Relaxed structures: CdIn2S4

In CdIn2S4, one In atom in 8 (site 1 of 2) was replaced by Ge or Pb. All runs used one cell of 28 atoms, in which the atoms and the lattice relaxed.

CdIn2S4 (Ama2), relaxed in rev-vdW-DF2 (CP2K):
{"group": "Ama2", "cell": {"a": 8.036, "b": 8.053, "c": 11.268}, "sites": [["Cd", "4a", 0, 0, 0.0073], ["In", "4a", 0, 0, 0.4927], ["In", "4b", 0.25, 0.236, 0.2492], ["S", "4b", 0.25, 0.0106, 0.6321], ["S", "4b", 0.25, 0.4704, 0.6424], ["S", "8c", 0.0186, 0.2499, 0.8632]]}

Ge substituting for In (site 1 of 2) in CdIn2S4 (Ama2), 1 in 8, relaxed in r2SCAN (VASP):
28
Lattice="-5.706 -5.6523 0 2.9259 -8.5514 -5.6052 2.9259 -8.5514 5.6052" pbc="T T T"
Cd 2.922 -8.541 -5.533
S -1.464 -15.757 -4.085
S -1.378 -9.923 -4.133
S 1.621 -6.962 -4.078
In 0.015 -14.307 -2.826
In 0.182 -8.42 -2.796
S 1.573 -15.718 -1.507
S -1.402 -12.755 -1.508
S 4.351 -12.763 -1.507
S 1.565 -10.023 -1.507
S -1.329 -6.989 -1.399
S 1.402 -4.388 -1.399
In 0.109 -17.066 -0.051
In -2.754 -14.228 -0.065
Ge 0.036 -5.689 -0.018
Cd 2.962 -14.24 0.053
Cd 0.077 -11.388 0.072
Cd -2.817 -8.515 0.086
S 1.475 -7.113 1.376
S -1.402 -4.265 1.376
S -1.329 -15.658 1.472
S 1.378 -12.967 1.527
S -1.243 -9.825 1.52
In 2.816 -11.509 2.809
In -2.722 -11.275 2.779
S -1.306 -12.827 4.098
S 1.434 -9.907 4.099
In 0.047 -11.354 5.54

Ge substituting for In (site 1 of 2) in CdIn2S4 (Ama2), 1 in 8, relaxed in PBEsol (GPAW):
28
Lattice="-5.6151 -5.569 0 2.8753 -8.4215 -5.5476 2.8753 -8.4215 5.5476" pbc="T T T"
Cd -2.741 -13.98 -5.476
S -1.399 -9.824 -4.062
S -1.478 -15.549 -4.022
S 1.62 -6.832 -4.02
In 0.011 -14.09 -2.791
In 0.169 -8.307 -2.772
S 1.589 -15.505 -1.512
S -1.41 -12.514 -1.517
S 4.229 -12.544 -1.512
S 1.559 -9.92 -1.515
S -1.362 -6.874 -1.414
S 1.43 -4.332 -1.414
In -2.719 -14.011 -0.07
In 0.102 -16.809 -0.049
Ge 0.034 -5.603 -0.023
Cd 2.909 -14.024 0.058
Cd 0.069 -11.216 0.072
Cd -2.774 -8.387 0.09
S 1.405 -7.037 1.395
S -1.338 -4.169 1.395
S -1.273 -15.373 1.486
S 1.323 -12.796 1.528
S -1.194 -9.647 1.525
In 2.775 -11.321 2.775
In -2.683 -11.106 2.756
S -1.261 -12.682 4.03
S 1.384 -9.708 4.032
In 0.047 -11.185 5.477

Ge substituting for In (site 1 of 2) in CdIn2S4 (Ama2), 1 in 8, relaxed in rev-vdW-DF2 (CP2K):
28
Lattice="-5.6823 -5.6352 0 2.8913 -8.5029 -5.6265 2.8913 -8.5029 5.6265" pbc="T T T"
Cd -2.79 -14.129 -5.555
S 1.539 -12.686 -4.174
S -1.445 -9.938 -4.112
S -1.536 -15.73 -4.047
S 1.643 -6.88 -4.049
In -0.021 -14.228 -2.829
In 0.155 -8.388 -2.818
S 1.59 -15.682 -1.56
S -1.481 -12.631 -1.553
S 4.243 -12.644 -1.56
S 1.581 -10.028 -1.558
S -1.405 -6.92 -1.461
S 1.455 -4.4 -1.461
In 0.075 -16.981 -0.064
In -2.775 -14.161 -0.071
Ge 0.025 -5.66 -0.025
Cd 2.916 -14.163 0.055
Cd 0.049 -11.33 0.072
Cd -2.816 -8.478 0.089
S -1.296 -15.52 1.514
S 1.403 -7.137 1.452
S 1.298 -12.943 1.577
S -1.205 -9.729 1.579
In 2.786 -11.435 2.809
In -2.719 -11.23 2.798
S -1.26 -12.828 4.074
S 1.36 -9.796 4.068
In 0.034 -11.298 5.556
